Relaxed structures: MgCdZn2Te4

Films of MgCdZn2Te4 with (010) faces were cut to different thicknesses. Each has the bulk's composition, and bare surfaces. Indices refer to the conventional cell of the ordered crystal (Cm). The in-plane lattice was held at the bulk's, and all atoms relaxed.

MgCdZn2Te4 (Cm), relaxed in PBEsol (VASP):
{"group": "Cm", "cell": {"a": 14.663, "b": 4.411, "c": 7.719, "beta": 99.72}, "sites": [["Cd", "2a", 0.0032, 0.5, 0.507], ["Mg", "2a", 0.2474, 0.5, 0.245], ["Te", "2a", 0.1796, 0, 0.0466], ["Te", "2a", 0.1972, 0.5, 0.5776], ["Te", "2a", 0.4341, 0, 0.8248], ["Te", "2a", 0.4394, 0.5, 0.2986], ["Zn", "2a", 0.2516, 0, 0.7559], ["Zn", "2a", 0.4975, 0.5, 0.9945]]}

The (010) surface of MgCdZn2Te4 (Cm), 4.4 Å film, relaxed in PBEsol (VASP):
16
Lattice="7.7189 0 0 -2.4753 14.4527 0 0 0 15.2054" pbc="T T F"
Te 4.235 8.165 6.168
Te 1.457 11.804 6.155
Te 1.397 1.154 6.349
Te 6.74 4.714 6.37
Mg 3.728 10.661 7.203
Zn 6.331 7.11 7.261
Cd 1.179 14.304 7.304
Zn 1.077 3.513 7.388
Zn -0.16 10.739 7.818
Cd 2.417 7.077 7.902
Zn 5.093 14.337 7.944
Mg 4.966 3.434 8.003
Te 5.502 11.94 8.836
Te 0.159 8.381 8.856
Te 5.473 0.938 9.037
Te 2.695 4.577 9.051

The (010) surface of MgCdZn2Te4 (Cm), 6.6 Å film, relaxed in PBEsol (VASP):
24
Lattice="7.7189 0 0 -2.4753 14.4527 0 0 0 17.4107" pbc="T T F"
Te 4.085 8.062 6.247
Te 6.571 4.626 6.298
Te 1.135 0.993 6.376
Te 1.277 11.609 6.351
Mg 3.805 10.701 6.898
Zn 1.029 3.484 7.04
Zn 6.334 7.084 7.024
Cd 1.093 14.289 6.951
Zn 0.21 0.175 8.705
Te 5.389 0.988 8.705
Mg 5.415 3.787 8.705
Te 2.705 4.55 8.705
Cd 2.88 7.393 8.705
Te 0.175 8.301 8.705
Zn 0.277 10.984 8.705
Te 5.482 11.946 8.705
Zn 1.029 3.484 10.371
Zn 6.334 7.084 10.387
Mg 3.805 10.701 10.513
Cd 1.093 14.289 10.46
Te 1.135 0.993 11.034
Te 6.571 4.626 11.112
Te 1.277 11.609 11.06
Te 4.085 8.062 11.164

The (010) surface of MgCdZn2Te4 (Cm), 8.8 Å film, relaxed in PBEsol (VASP):
32
Lattice="7.7189 0 0 -2.4753 14.4527 0 0 0 19.6161" pbc="T T F"
Te 6.636 4.652 6.228
Te 4.069 8.052 6.169
Te 1.254 11.614 6.302
Te 1.168 1.001 6.361
Zn 1.009 3.456 7.146
Zn 6.264 7.059 7.084
Mg 3.681 10.607 7.091
Cd 1.065 14.247 7.095
Mg 5.358 3.755 8.506
Cd 2.728 7.286 8.49
Zn 0.146 10.91 8.548
Zn 0.146 0.121 8.593
Te 5.365 0.976 8.8
Te 2.661 4.484 8.841
Te 0.08 8.256 8.788
Te 5.416 11.919 8.779
Te 1.317 1.03 10.828
Te 6.653 4.692 10.838
Te 4.127 8.202 10.816
Te 1.424 11.71 10.775
Zn -1.091 7.347 11.023
Cd 3.965 0.06 11.126
Zn 1.384 3.684 11.068
Mg 4.12 10.981 11.11
Mg 4.919 3.381 12.525
Cd 2.303 7.02 12.521
Zn -0.229 10.683 12.47
Zn 5.026 14.285 12.532
Te 2.492 4.388 13.314
Te -0.07 8.227 13.255
Te 5.307 0.826 13.447
Te 5.398 11.878 13.389

The (010) surface of MgCdZn2Te4 (Cm), 11.0 Å film, relaxed in PBEsol (VASP):
40
Lattice="7.7189 0 0 -2.4753 14.4527 0 0 0 21.8214" pbc="T T F"
Te 4.038 8.014 6.201
Te 6.57 4.623 6.26
Te 1.117 0.979 6.378
Te 1.22 11.559 6.353
Mg 3.695 10.6 7.012
Cd 1.028 14.218 7.014
Zn 0.975 3.447 7.103
Zn 6.253 7.045 7.077
Zn 0.129 0.122 8.646
Mg 5.332 3.736 8.577
Cd 2.741 7.295 8.574
Zn 0.158 10.904 8.65
Te 5.342 0.954 8.684
Te 5.423 11.921 8.683
Te 2.641 4.484 8.769
Te 0.083 8.248 8.758
Cd 3.89 0.047 10.911
Te 1.235 1.004 10.911
Zn 1.343 3.657 10.911
Te 6.61 4.656 10.911
Zn -1.11 7.301 10.911
Te 4.107 8.169 10.911
Mg 4.075 10.963 10.911
Te 1.357 11.673 10.911
Te 5.342 0.954 13.138
Te 2.641 4.484 13.053
Te 0.083 8.248 13.064
Te 5.423 11.921 13.139
Zn 0.129 0.122 13.176
Mg 5.332 3.736 13.244
Cd 2.741 7.295 13.247
Zn 0.158 10.904 13.172
Zn 0.975 3.447 14.718
Zn 6.253 7.045 14.744
Mg 3.695 10.6 14.81
Cd 1.028 14.218 14.808
Te 1.117 0.979 15.443
Te 1.22 11.559 15.469
Te 6.57 4.623 15.561
Te 4.038 8.014 15.62
